Relaxed structures: Y2Pt2Cu

In Y2Pt2Cu, every Cu atom was replaced by Ni, Ag or Au. Each began in the structure of Y2Pt2Cu, and the atoms and the lattice relaxed within its symmetry.

Y2Pt2Cu (Immm), relaxed in PBEsol (our DFT code):
{"group": "Immm", "cell": {"a": 4.242, "b": 5.622, "c": 8.208}, "sites": [["Cu", "2b", 0, 0.5, 0.5], ["Pt", "4g", 0, 0.2594, 0], ["Y", "4i", 0, 0, 0.3009]]}

Y2Pt2Cu (Immm), relaxed in optB88-vdW (VASP):
{"group": "Immm", "cell": {"a": 4.262, "b": 5.786, "c": 8.229}, "sites": [["Cu", "2b", 0, 0.5, 0.5], ["Pt", "4g", 0, 0.2634, 0], ["Y", "4i", 0, 0, 0.2986]]}

Y2Pt2Cu (Immm), relaxed in BEEF-vdW (VASP):
{"group": "Immm", "cell": {"a": 4.296, "b": 5.824, "c": 8.269}, "sites": [["Cu", "2b", 0, 0.5, 0.5], ["Pt", "4g", 0, 0.2642, 0], ["Y", "4i", 0, 0, 0.2982]]}

Y2Pt2Cu (Immm), relaxed in r2SCAN+rVV10 (our DFT code):
{"group": "Immm", "cell": {"a": 4.243, "b": 5.683, "c": 8.227}, "sites": [["Cu", "2b", 0, 0.5, 0.5], ["Pt", "4g", 0, 0.26, 0], ["Y", "4i", 0, 0, 0.3005]]}

Y2Pt2Cu (Immm), relaxed in HSE06 (our DFT code):
{"group": "Immm", "cell": {"a": 4.312, "b": 5.71, "c": 8.207}, "sites": [["Cu", "2b", 0, 0.5, 0.5], ["Pt", "4g", 0, 0.2603, 0], ["Y", "4i", 0, 0, 0.3008]]}

Y2Pt2Ni (Immm), relaxed in PBEsol (our DFT code):
{"group": "Immm", "cell": {"a": 4.228, "b": 5.511, "c": 8.267}, "sites": [["Ni", "2b", 0, 0.5, 0.5], ["Pt", "4g", 0, 0.2559, 0], ["Y", "4i", 0, 0, 0.3022]]}

Y2Pt2Ni (Immm), relaxed in BEEF-vdW (VASP):
{"group": "Immm", "cell": {"a": 4.282, "b": 5.705, "c": 8.311}, "sites": [["Ni", "2b", 0, 0.5, 0.5], ["Pt", "4g", 0, 0.26, 0], ["Y", "4i", 0, 0, 0.2999]]}

Y2Pt2Ni (Immm), relaxed in r2SCAN+rVV10 (our DFT code):
{"group": "Immm", "cell": {"a": 4.236, "b": 5.567, "c": 8.274}, "sites": [["Ni", "2b", 0, 0.5, 0.5], ["Pt", "4g", 0, 0.2552, 0], ["Y", "4i", 0, 0, 0.3024]]}

Y2Pt2Ni (Immm), relaxed in HSE06 (our DFT code):
{"group": "Immm", "cell": {"a": 4.283, "b": 5.584, "c": 8.253}, "sites": [["Ni", "2b", 0, 0.5, 0.5], ["Pt", "4g", 0, 0.2534, 0], ["Y", "4i", 0, 0, 0.3029]]}

Y2Pt2Ag (Immm), relaxed in PBEsol (our DFT code):
{"group": "Immm", "cell": {"a": 4.412, "b": 5.848, "c": 8.009}, "sites": [["Ag", "2b", 0, 0.5, 0.5], ["Pt", "4g", 0, 0.2748, 0], ["Y", "4i", 0, 0, 0.2955]]}

Y2Pt2Ag (Immm), relaxed in BEEF-vdW (VASP) (doubtful: it relaxed to a cell whose proportions differ from the given one's by over 8%):
{"group": "Immm", "cell": {"a": 4.274, "b": 6.512, "c": 7.914}, "sites": [["Ag", "2b", 0, 0.5, 0.5], ["Pt", "4g", 0, 0.2914, 0], ["Y", "4i", 0, 0, 0.2864]]}

Y2Pt2Ag (Immm), relaxed in r2SCAN+rVV10 (our DFT code):
{"group": "Immm", "cell": {"a": 4.394, "b": 5.955, "c": 8.015}, "sites": [["Ag", "2b", 0, 0.5, 0.5], ["Pt", "4g", 0, 0.2777, 0], ["Y", "4i", 0, 0, 0.2941]]}

Y2Pt2Ag (Immm), relaxed in HSE06 (our DFT code):
{"group": "Immm", "cell": {"a": 4.471, "b": 5.932, "c": 8.038}, "sites": [["Ag", "2b", 0, 0.5, 0.5], ["Pt", "4g", 0, 0.2756, 0], ["Y", "4i", 0, 0, 0.2953]]}

Y2Pt2Au (Immm), relaxed in PBEsol (our DFT code):
{"group": "Immm", "cell": {"a": 4.133, "b": 6.397, "c": 7.826}, "sites": [["Au", "2b", 0, 0.5, 0.5], ["Pt", "4g", 0, 0.2934, 0], ["Y", "4i", 0, 0, 0.2839]]}

Y2Pt2Au (Immm), relaxed in optB88-vdW (VASP):
{"group": "Immm", "cell": {"a": 4.168, "b": 6.594, "c": 7.816}, "sites": [["Au", "2b", 0, 0.5, 0.5], ["Pt", "4g", 0, 0.2959, 0], ["Y", "4i", 0, 0, 0.2825]]}

Y2Pt2Au (Immm), relaxed in BEEF-vdW (VASP):
{"group": "Immm", "cell": {"a": 4.218, "b": 6.627, "c": 7.847}, "sites": [["Au", "2b", 0, 0.5, 0.5], ["Pt", "4g", 0, 0.2959, 0], ["Y", "4i", 0, 0, 0.283]]}

Y2Pt2Au (Immm), relaxed in r2SCAN+rVV10 (our DFT code):
{"group": "Immm", "cell": {"a": 4.142, "b": 6.481, "c": 7.813}, "sites": [["Au", "2b", 0, 0.5, 0.5], ["Pt", "4g", 0, 0.2946, 0], ["Y", "4i", 0, 0, 0.2834]]}

Y2Pt2Au (Immm), relaxed in HSE06 (our DFT code):
{"group": "Immm", "cell": {"a": 4.158, "b": 6.516, "c": 7.85}, "sites": [["Au", "2b", 0, 0.5, 0.5], ["Pt", "4g", 0, 0.2942, 0], ["Y", "4i", 0, 0, 0.2842]]}

Y2Pt2Ag (Immm), held on the lattice of Y2Pt2Cu, relaxed in r2SCAN (our DFT code):
{"group": "Immm", "cell": {"a": 4.258, "b": 5.709, "c": 8.259}, "sites": [["Ag", "2b", 0, 0.5, 0.5], ["Pt", "4g", 0, 0.2735, 0], ["Y", "4i", 0, 0, 0.2968]]}

Y2Pt2Ag (Immm), held on the lattice of Y2Pt2Cu, relaxed in PBEsol (our DFT code):
{"group": "Immm", "cell": {"a": 4.242, "b": 5.622, "c": 8.209}, "sites": [["Ag", "2b", 0, 0.5, 0.5], ["Pt", "4g", 0, 0.2718, 0], ["Y", "4i", 0, 0, 0.2974]]}

Y2Pt2Ag (Immm), held on the lattice of Y2Pt2Cu, relaxed in BEEF-vdW (VASP):
{"group": "Immm", "cell": {"a": 4.295, "b": 5.827, "c": 8.268}, "sites": [["Ag", "2b", 0, 0.5, 0.5], ["Pt", "4g", 0, 0.2759, 0], ["Y", "4i", 0, 0, 0.2955]]}

Y2Pt2Ag (Immm), held on the lattice of Y2Pt2Cu, relaxed in r2SCAN+rVV10 (our DFT code):
{"group": "Immm", "cell": {"a": 4.243, "b": 5.683, "c": 8.227}, "sites": [["Ag", "2b", 0, 0.5, 0.5], ["Pt", "4g", 0, 0.2732, 0], ["Y", "4i", 0, 0, 0.2968]]}

Y2Pt2Ag (Immm), held on the lattice of Y2Pt2Cu, relaxed in HSE06 (our DFT code):
{"group": "Immm", "cell": {"a": 4.312, "b": 5.711, "c": 8.207}, "sites": [["Ag", "2b", 0, 0.5, 0.5], ["Pt", "4g", 0, 0.2725, 0], ["Y", "4i", 0, 0, 0.2972]]}
